Relaxed structures: Li2Pt3B

Films of Li2Pt3B with (001) faces were cut to different thicknesses. Each has the bulk's composition, and bare surfaces. The in-plane lattice was held at the bulk's, and all atoms relaxed.

Li2Pt3B (P4332), relaxed in PBEsol (VASP):
{"group": "P4_332", "cell": {"a": 6.756}, "sites": [["B", "4b", 0.125, 0.875, 0.375], ["Li", "8c", 0.0541, 0.4459, 0.5541], ["Pt", "12d", 0.0606, 0.625, 0.1894]]}

The (001) surface of Li2Pt3B (P4332), 5.1 Å film, relaxed in PBEsol (VASP):
18
Lattice="6.7559 0 0 0 6.7559 0 0 0 17.3364" pbc="T T F"
Li 4.774 4.497 6.386
Pt 0.426 5.875 6.841
B 6 0.888 7.017
Pt 2.092 3.831 6.972
Li 2.872 6.614 7.233
Pt 4.381 2.016 7.573
Li 6.463 3.643 8.15
Pt 0.789 1.271 8.382
B 2.378 2.689 8.668
Pt 5.307 6.516 8.668
Pt 3.796 4.278 8.955
Li 1.424 5.36 9.187
Pt 3.051 0.686 9.763
Li 5.208 2.195 10.104
B 4.179 5.823 10.32
Pt 1.236 2.975 10.364
Pt 5.948 4.641 10.496
Li 0.57 0.293 10.951

The (001) surface of Li2Pt3B (P4332), 6.8 Å film, relaxed in PBEsol (VASP):
24
Lattice="6.7559 0 0 0 6.7559 0 0 0 19.0254" pbc="T T F"
Li 4.728 4.578 6.504
Pt 0.403 5.77 6.778
B 5.935 0.623 6.996
Pt 2.194 3.861 7.015
Li 2.844 0.06 7.141
Pt 4.58 2.029 7.661
Pt 0.701 1.353 8.26
Li 6.486 3.783 8.289
B 2.562 2.414 8.405
Pt 5.24 6.364 8.716
Li 1.418 5.523 9.004
Pt 3.79 4.177 9.19
Pt 2.966 0.799 9.835
Li 5.338 2.145 10.021
Pt 1.516 2.986 10.31
B 4.193 5.792 10.62
Li 0.27 0.405 10.736
Pt 6.055 4.731 10.765
Pt 2.176 5.407 11.365
Li 3.912 3.438 11.884
Pt 4.562 0.483 12.011
B 0.821 4.001 12.03
Pt 6.353 2.392 12.247
Li 2.028 1.2 12.522

The (001) surface of Li2Pt3B (P4332), 8.4 Å film, relaxed in PBEsol (VASP):
30
Lattice="6.7559 0 0 0 6.7559 0 0 0 20.7144" pbc="T T F"
Li 4.826 4.503 6.451
Pt 0.452 5.707 6.844
B 5.971 0.57 6.995
Pt 2.261 3.818 6.956
Li 2.885 6.657 7.164
Pt 4.544 1.884 7.601
Pt 0.755 1.285 8.254
Li 6.513 3.718 8.279
B 2.446 2.572 8.548
Pt 5.319 6.371 8.788
Pt 3.927 4.068 9.058
Li 1.551 5.402 9.149
Pt 3.034 0.898 9.824
Li 5.481 2.107 10.017
Pt 1.281 2.97 10.357
B 3.997 5.686 10.357
Li 0.418 0.414 10.697
Pt 5.965 4.723 10.89
Li 3.713 3.24 11.565
Pt 2.379 5.616 11.656
Pt 4.682 0.252 11.926
B 0.883 4.135 12.167
Li 2.029 1.446 12.435
Pt 6.352 2.444 12.46
Pt 0.195 6.233 13.113
Li 4.968 4.574 13.55
B 5.637 0.904 13.72
Pt 2.129 3.95 13.758
Pt 4.018 2.141 13.871
Li 2.815 6.515 14.263

The (001) surface of Li2Pt3B (P4332), 10.1 Å film, relaxed in PBEsol (VASP):
36
Lattice="6.7559 0 0 0 6.7559 0 0 0 22.4034" pbc="T T F"
Li 4.756 4.49 6.448
Pt 2.12 3.749 6.934
Pt 0.408 5.743 6.867
B 5.938 0.638 7.026
Li 2.873 6.582 7.258
Pt 4.478 1.927 7.629
Li 6.463 3.675 8.236
Pt 0.746 1.267 8.311
B 2.411 2.586 8.599
Pt 5.305 6.401 8.797
Pt 3.774 4.176 8.991
Li 1.416 5.385 9.21
Pt 3.023 0.855 9.814
Li 5.507 2.081 9.999
Pt 1.327 2.923 10.432
B 4.116 5.73 10.457
Pt 5.865 4.56 10.714
Li 0.365 0.304 10.872
Li 3.743 3.074 11.532
Pt 2.487 5.574 11.689
B 0.738 4.404 11.946
Pt 4.705 0.455 11.971
Li 2.129 1.297 12.404
Pt 6.401 2.523 12.589
Li 4.794 4.749 13.194
Pt 0.396 5.958 13.412
Pt 1.927 3.733 13.606
B 5.789 0.792 13.805
Pt 4.124 2.111 14.093
Li 3.085 6.459 14.168
Pt 1.1 1.451 14.775
Li 6.251 3.552 15.145
B 2.56 2.74 15.377
Pt 3.786 4.391 15.536
Pt 5.497 6.385 15.469
Li 1.378 5.644 15.955
